Relaxed structures: SnZnO2

Hydrostatic pressure was applied to SnZnO2. The atoms and the lattice relaxed at each pressure.

SnZnO2 (P4mm), at 2 GPa, relaxed in PBE+D3(BJ) (Quantum ESPRESSO):
{"group": "P4mm", "cell": {"a": 3.864, "c": 4.179}, "sites": [["O", "2c", 0, 0.5, 0.0322], ["Sn", "1b", 0.5, 0.5, 0.7673], ["Zn", "1a", 0, 0, 0.1684]]}

SnZnO2 (P4mm), at 4 GPa, relaxed in PBE+D3(BJ) (Quantum ESPRESSO):
{"group": "P4mm", "cell": {"a": 3.847, "c": 4.012}, "sites": [["O", "2c", 0, 0.5, 0.0326], ["Sn", "1b", 0.5, 0.5, 0.7568], ["Zn", "1a", 0, 0, 0.1779]]}

SnZnO2 (P4mm), at 6 GPa, relaxed in PBE+D3(BJ) (Quantum ESPRESSO):
{"group": "P4mm", "cell": {"a": 3.834, "c": 3.887}, "sites": [["O", "2c", 0, 0.5, 0.033], ["Sn", "1b", 0.5, 0.5, 0.7486], ["Zn", "1a", 0, 0, 0.1854]]}
